Crystal record: GdCuGa4 (Cmcm)

The starting structure is that of DyNiAl4 (Cmcm), with Dy replaced by Gd, Al replaced by Ga, and Ni replaced by Cu.

Method
VASP relaxed the atoms and the lattice in PBE+U, with PBE PAW potentials (Cu, Ga_d, Gd), a 520 eV cutoff, Gaussian smearing of 0.1 eV, U = 6 eV on Gd f and 6×4×6 k-points along the computed cell's own vectors. The spins are collinear and spin–orbit coupling is left out, so no moment has an orbital part. An atom's moment is the part within a sphere round it, so the atoms' moments needn't add up to the cell's. In a test, a search of spin orders like the one below ended with antiparallel spins for three in four known antiferromagnets, and with parallel ones for seven in eight ferromagnets.

Computing times, on virtual CPUs of a shared server
Method | k-points | Work | Runs | Total CPU time
PBE+U (VASP) | 6×4×6 | 1 cell of 12 atoms, relaxed | 8 | 38 h
A total includes any relaxation, mostly from another method's geometry, and further runs for band edges, spin states, other properties or references, whose cells and meshes can differ.

The PBE+U formation energy is against the pure elements, each relaxed by the same method, and has no fitted corrections. In a test on known compounds, such values lay typically 0.05 eV per atom from measured enthalpies, and over 0.18 in one case of ten. It doesn't show whether the crystal is stable against other compounds.

Structure
The crystal is orthorhombic, Cmcm (No. 63), with a = 4.129 Å, b = 15.796 Å, c = 6.746 Å. These and the sites are of the conventional cell, and the computed one has 12 atoms.

Element | Site | Position | Spin moment in PBE+U (μB)
Cu | 4c | 0, 0.2269, 3/4 | −0.01
Ga | 4b | 0, 1/2, 0 | −0.01
Ga | 4c | 0, 0.0721, 3/4 | −0.01
Ga | 8f | 0, 0.3179, 0.0513 | −0.02
Gd | 4c | 0, 0.1151, 1/4 | 6.92

Results
Net spin moment of the 12-atom cell: PBE+U gives 14.24 μB
Formation energy: PBE+U gives −0.383 eV/atom
Volume: PBE+U gives 18.33 Å³ per atom

In PBE+U the state given has parallel spins, and no gap or one of under 0.1 eV. Its spins started with sizes of 7 μB on Gd. The crystal was first relaxed from a start with parallel spins, and two other patterns of signs were then tried at that geometry. The first state is the one given. The nearest other had antiparallel spins that cancel, and lay within 1 meV per atom of Gd of it, above or below. So small a difference leaves the true order open. The relaxation kept the symmetry of the atoms and their starting spins. Any distortions of under 0.02 Å were then averaged out.